LiZrIrPb (F-43m)

This crystal was modelled from LiZrIrSn (F-43m) by replacing Sn by Pb.

Method
Structure relaxed by r2SCAN in the program VASP. Relaxed separately: the hybrid HSE06 (VASP).

Computing times, on virtual CPUs of a shared Intel Xeon server
Method | k-points | One run
r2SCAN (VASP) | 8×8×8 | not given
MS2 (GPAW) | 8×8×8 | 93 s on 2 CPUs
mTASK (VASP) | 8×8×8 | not given
DD-PBE0 (VASP) | 4×4×4 | not given
HSE06 (VASP) | 4×4×4 | not given
One run is the wall time to compute the 4-atom cell from scratch, at fixed geometry with those k-points, plus any analysis of its bands, orbitals and charges, which differs between methods. One run of DD-PBE0 (VASP) leaves out the run for its permittivity. Semilocal runs correct the energies, forces and stresses of HSE06 (VASP) for a coarse k-mesh, and a single run's time leaves them out.

Spin-orbit coupling is left out of the gap, though the crystal holds Ir and Pb. A mobility here is the drift mobility that phonons alone allow, with no impurities, defects or alloy disorder; a Hall mobility can be 0.6 to 2 times that. It is from the Boltzmann equation at the r2SCAN geometry, with bands fitted to a separate HSE06 run and spin–orbit coupling added. The phonons and couplings are PBEsol's, as the program for them takes no meta-GGA. The phonons are adjusted to match the speeds of sound and zone-centre vibrations of r2SCAN (VASP), and PBEsol's permittivity is lowered by a rule tuned to measured ones. In tests with r2SCAN the mobility was 0.7 to 1.2 times the highest measured one for the purest crystals (Si, Ge, GaAs and InP). Across 33 crystals this ratio was typically 1.3, as it was with PBEsol, and between 0.8 and 5 in four cases out of five. A change of under about 10% can be numerical. The HSE06 k-mesh is coarse, which can put its gap about 0.05 eV off.

Structure
The crystal is cubic (F-43m). Its primitive cell in extended XYZ format, in Å:
4
Lattice="0 3.2731 3.2731 3.2731 0 3.2731 3.2731 3.2731 0" pbc="T T T"
Li 0 0 0
Zr 4.91 4.91 4.91
Pb 1.637 1.637 1.637
Ir 3.273 3.273 3.273

Properties
Method | Band gap (eV) | Formation energy (eV/atom) | Volume per atom (Å³) | Hole mobility at 300 K (mean over directions), in cm²/(V s)
r2SCAN | 1.64 | −0.630 | 17.53 | 99.2
HSE06 | 2.05 | −0.694 | 17.28 | n/a

In r2SCAN the gap is indirect; the valence edge is mainly Ir d and Zr d; the conduction edge is mainly Pb s and Ir s.

Stability
At 0 K, r2SCAN finds no imaginary vibration at the zone centre.